Relaxed structures: Pb4Sn3S5Se2

One point defect at a time was put into Pb4Sn3S5Se2: S-on-Pb antisite (site 1 of 4); Li interstitial. The perfect cell has 42 atoms. Its lattice was held, and the atoms relaxed.

Pb4Sn3S5Se2 (Cm), relaxed in r2SCAN:
{"group": "Cm", "cell": {"a": 7.303, "b": 4.218, "c": 24.217, "beta": 95.78}, "sites": [["Pb", "2a", 0.0717, 0.5, 0.715], ["Pb", "2a", 0.2864, 0, 0.8582], ["Pb", "2a", 0.3569, 0.5, 0.5719], ["Pb", "2a", 0.4275, 0, 0.2827], ["S", "2a", 0.0697, 0, 0.2103], ["S", "2a", 0.2141, 0, 0.643], ["S", "2a", 0.2845, 0.5, 0.3542], ["S", "2a", 0.3584, 0, 0.0754], ["S", "2a", 0.4286, 0.5, 0.7863], ["Se", "2a", 0.1452, 0.5, 0.9354], ["Se", "2a", 0.4976, 0, 0.4941], ["Sn", "2a", 0.0038, 0, 0.0083], ["Sn", "2a", 0.1399, 0, 0.4218], ["Sn", "2a", 0.2156, 0.5, 0.1434]]}

A neutral S-on-Pb antisite (site 1 of 4) in Pb4Sn3S5Se2 (Cm), 42-atom cell, relaxed in r2SCAN:
42
Lattice="-6.3248 -3.6516 -0.0007 6.3256 -3.653 0.0004 2.1104 1.2184 24.094" pbc="T T T"
Sn -1.88 -3.801 0.305
Sn 2.094 -3.381 0.306
Sn -0.231 -0.133 0.269
S 0.132 -4.817 1.967
S -2.032 -1.173 2.006
S 2.219 -1.13 1.967
Sn 4.204 -2.461 3.528
Sn -4.223 -2.438 3.465
Sn -0.028 -2.433 3.528
S 2.202 -3.695 5.013
S -2.098 -3.55 5.013
S 0.178 0.103 5.02
Pb 0.012 -4.859 6.831
Pb -2.091 -1.207 6.825
Pb 2.123 -1.213 6.832
S -4.143 -2.392 8.377
S 0.065 -2.408 8.447
S 4.273 -2.393 8.448
Sn -2.102 -3.665 10.143
Sn 2.1 -3.641 10.144
Sn -0.02 -0.012 10.154
Se 0.032 -4.859 11.765
Se -2.063 -1.191 11.767
Se 2.134 -1.196 11.765
Pb -4.217 -2.434 13.747
Pb 0 -2.442 13.754
Pb 4.211 -2.432 13.754
S 0.007 0.004 15.197
S -2.087 -3.639 15.388
S 2.13 -3.641 15.388
Pb 0.024 -4.904 17.184
Pb -2.07 -1.195 17.186
Pb 2.091 -1.18 17.184
S 0.04 -2.614 18.708
S 4.082 -2.311 18.708
S -4.057 -2.342 18.846
Pb 2.274 -3.624 20.461
Pb -2.001 -3.523 20.461
S -1.416 -0.818 21.216
Se 0.043 -4.802 22.735
Se 2.189 -1.215 22.736
Se -2.048 -1.183 23.286

A neutral S-on-Pb antisite (site 1 of 4) in Pb4Sn3S5Se2 (Cm), 42-atom cell, relaxed in PBEsol:
42
Lattice="-6.2429 -3.6043 -0.0025 6.2459 -3.6097 0.0012 2.088 1.2055 23.7986" pbc="T T T"
Sn -1.826 -3.73 0.285
Sn 2.102 -3.326 0.287
Sn -0.21 -0.121 0.256
S 0.134 -4.797 1.909
S -2.053 -1.185 1.936
S 2.159 -1.095 1.911
Sn -4.114 -2.375 3.421
Sn 0.039 -2.367 3.477
Sn 4.216 -2.392 3.479
S 2.154 -3.599 4.956
S -2.037 -3.549 4.955
S 0.09 0.052 4.968
Pb 0.036 -4.777 6.735
Pb -2.034 -1.175 6.742
Pb 2.127 -1.19 6.737
S -4.112 -2.374 8.318
S 0.055 -2.379 8.34
S 4.213 -2.373 8.341
Sn -2.055 -3.591 10.013
Sn 2.108 -3.594 10.015
Sn 0.029 0.017 10.009
Se 0.034 -4.795 11.631
Se -2.041 -1.178 11.634
Se 2.11 -1.183 11.633
Pb -4.143 -2.392 13.584
Pb 0.014 -2.406 13.59
Pb 4.169 -2.395 13.591
S 0.009 0.005 15.066
S -2.062 -3.592 15.207
S 2.104 -3.599 15.208
Pb 0.016 -4.85 16.978
Pb -2.048 -1.182 16.992
Pb 2.054 -1.17 16.98
S 0.034 -2.55 18.513
S 4.054 -2.305 18.515
S -4.051 -2.339 18.618
Pb 2.168 -3.588 20.235
Pb -2.02 -3.543 20.233
S -1.448 -0.836 20.934
Se 0.058 -4.753 22.388
Se 2.159 -1.183 22.389
Se -2.015 -1.163 23.027

A neutral Li interstitial in Pb4Sn3S5Se2 (Cm), 42-atom cell, relaxed in r2SCAN:
43
Lattice="-6.3248 -3.6516 -0.0007 6.3256 -3.653 0.0004 2.1104 1.2184 24.094" pbc="T T T"
Sn 2.109 -3.652 0.241
Sn -2.095 -3.644 0.244
Sn 0.013 0.008 0.245
S 0.187 -4.762 1.873
S -2.106 -1.433 1.881
S 1.923 -1.108 1.881
Sn -4.208 -2.435 3.412
Sn 0.004 -2.427 3.413
Sn 4.218 -2.435 3.537
S -2.112 -3.818 5.099
S 2.253 -3.569 5.098
S 6.18 -3.574 5.099
Pb -0.075 -4.913 6.774
Pb 4.214 -4.779 6.777
Pb 2.186 -1.266 6.777
S 4.221 -2.433 8.395
S 2.102 -6.086 8.662
S -0.002 -2.442 8.662
Sn 1.792 -3.835 10.197
Sn -2.115 -3.299 10.198
Sn 0.303 -0.183 10.198
Li 4.206 -2.441 10.853
Se -0.038 -4.892 11.994
Se 4.222 -4.835 12.012
Se 2.141 -1.232 12.012
Pb 2.104 -6.089 13.889
Pb -0.004 -2.438 13.889
Pb 4.213 -2.438 14.116
S -2.122 -3.644 15.608
S 2.123 -3.644 15.608
S 0 -0.016 15.608
Pb 0.01 -4.864 17.365
Pb -2.105 -1.226 17.367
Pb 2.102 -1.211 17.367
S 2.092 -6.074 19.043
S 0.004 -2.456 19.043
S 4.244 -2.42 19.037
Pb -2.076 -3.665 20.755
Pb 2.097 -3.659 20.762
Pb 6.331 -3.619 20.756
Se 0.006 -4.867 22.489
Se 4.222 -4.866 22.685
Se 2.114 -1.216 22.685

A neutral Li interstitial in Pb4Sn3S5Se2 (Cm), 42-atom cell, relaxed in PBEsol:
43
Lattice="-6.2429 -3.6043 -0.0025 6.2459 -3.6097 0.0012 2.088 1.2055 23.7986" pbc="T T T"
Sn -2.079 -3.606 0.256
Sn 2.084 -3.607 0.255
Sn 6.246 -3.609 0.258
S 0.022 -4.798 1.868
S -2.082 -1.224 1.868
S 2.062 -1.193 1.869
Sn -4.161 -2.403 3.413
Sn 0.001 -2.404 3.414
Sn 4.165 -2.406 3.413
S -2.078 -3.628 5.029
S 2.104 -3.596 5.028
S 6.228 -3.597 5.031
Pb -0.055 -4.842 6.687
Pb 4.165 -4.742 6.688
Pb 2.142 -1.238 6.688
S 2.085 -6.01 8.444
S 0.004 -2.405 8.444
S 4.167 -2.404 8.406
Sn 1.835 -3.751 10.023
Sn -2.082 -3.314 10.019
Sn 0.252 -0.148 10.02
Li 4.17 -2.403 10.832
Se -0.03 -4.828 11.835
Se 4.172 -4.765 11.836
Se 2.125 -1.22 11.836
Pb -4.162 -2.402 13.711
Pb 0.002 -2.405 13.712
Pb 4.164 -2.407 13.926
S -2.074 -3.59 15.419
S 2.075 -3.612 15.419
S 0.017 -0.003 15.42
Pb 0.011 -4.804 17.154
Pb -2.076 -1.204 17.153
Pb 2.082 -1.197 17.154
S -4.154 -2.399 18.825
S 0.008 -2.399 18.826
S 4.172 -2.402 18.83
Pb -2.07 -3.605 20.514
Pb 2.092 -3.603 20.517
Pb 6.252 -3.602 20.517
Se 0.009 -4.805 22.359
Se -2.074 -1.198 22.368
Se 2.088 -1.199 22.37
